Computed properties of SnGeSe2S2 (C2)

This crystal was derived from SnGeS4 (I-4; itself made from GeS2 by substitution) by replacing 50% of the S by Se in an ordered pattern.

The geometry is from PBEsol (GPAW, 550 eV cutoff) under symmetry constraints. Single-point runs followed with G0W0@PBE (VASP) and mBJ (VASP). Values from the machine-learned potential PET-OMat-S follow a separate relaxation.

Computing times, on virtual CPUs of a shared server
Method | k-points | One run
PBEsol (GPAW) | 6×6×6 | 2.2 min on 2 CPUs
mBJ (VASP) | 6×6×6 | not given
HSE06 (VASP) | 4×4×4 | not given
G0W0@PBE (VASP) | 3×3×3 | not given
PET-OMat-S | n/a | under 1 s on 1 CPU
One run is the wall time to compute the 6-atom cell from scratch, at fixed geometry with those k-points, plus any analysis of its bands, orbitals and charges, which differs between methods.

The G0W0@PBE gap is rough, as its k-mesh is coarse. The formation energy's elemental references include the S8 molecule.

data_SnGeSe2S2
_symmetry_space_group_name_H-M 'C2'
_symmetry_Int_Tables_number 5
_cell_length_a 8.13
_cell_length_b 9.748
_cell_length_c 5.675
_cell_angle_alpha 90
_cell_angle_beta 133.82
_cell_angle_gamma 90
loop_
_atom_site_label
_atom_site_fract_x
_atom_site_fract_y
_atom_site_fract_z
Se1 0.2716 0.3773 0.0411
S1 0.2402 0.1216 0.4667
Ge1 0 0.0028 0
Sn1 0 0.2493 0.5

Sn has 2 S at 2.43 and 2 Se at 2.54 Å; Ge has 2 S at 2.24 and 2 Se at 2.37 Å.

At 0 K, PET-OMat-S finds no imaginary vibration in a supercell of 48 atoms.

Property | Method and value
Band gap (eV) | PBEsol gives 1.53, G0W0@PBE gives 2.61, mBJ gives 2.33
Formation energy (eV/atom) | PBEsol gives −0.295, PET-OMat-S gives −0.308
Volume per atom (Å³) | PBEsol gives 27.04, PET-OMat-S gives 30.14
Bulk modulus (GPa) | PET-OMat-S gives 20
Harmonic-mean electron mass (m_e) | PBEsol gives 0.244

In PBEsol the gap is nearly direct; the valence edge is mainly Se p and S p; the conduction edge is mainly Se p, Sn s and S p.